Relaxed structures: RhPt2

Superlattices of RhPt2 and CoPt2 were built with (110) interfaces. Each has n planes of Rh and then n of Co, and n was varied. Indices refer to the conventional cell of the ordered crystal (I4/mmm). On the cubic axes of the simpler crystal in which Rh and Pt aren't told apart, (110) is of the type {100}. Each stands free: its atoms and lattice relaxed, so the two kinds of layer share one in-plane lattice. The two pure crystals are given unstrained, in the same structure.

RhPt2 (I4/mmm), relaxed in r2SCAN (VASP):
{"group": "I4/mmm", "cell": {"a": 2.757, "c": 11.697}, "sites": [["Pt", "4e", 0, 0, 0.3368], ["Rh", "2a", 0, 0, 0]]}

CoRhPt4 (Cmmm), 1 + 1 superlattice, spin-polarized, relaxed in PBEsol (VASP):
{"group": "Cmmm", "cell": {"a": 3.826, "b": 11.549, "c": 3.835}, "sites": [["Co", "2a", 0, 0, 0], ["Pt", "4i", 0, 0.3409, 0], ["Pt", "4j", 0, 0.1616, 0.5], ["Rh", "2c", 0, 0.5, 0.5]]}

CoRhPt4 (Cmme), 2 + 2 superlattice, spin-polarized, relaxed in PBEsol (VASP):
{"group": "Cmme", "cell": {"a": 3.833, "b": 11.526, "c": 7.671}, "sites": [["Co", "4g", 0, 0.25, 0.8774], ["Pt", "8m", 0, 0.0874, 0.6292], ["Pt", "8m", 0, 0.0921, 0.1208], ["Rh", "4g", 0, 0.25, 0.3724]]}

CoPt2 (I4/mmm), spin-polarized, relaxed in r2SCAN (VASP):
{"group": "I4/mmm", "cell": {"a": 2.711, "c": 11.467}, "sites": [["Co", "2a", 0, 0, 0], ["Pt", "4e", 0, 0, 0.3426]]}
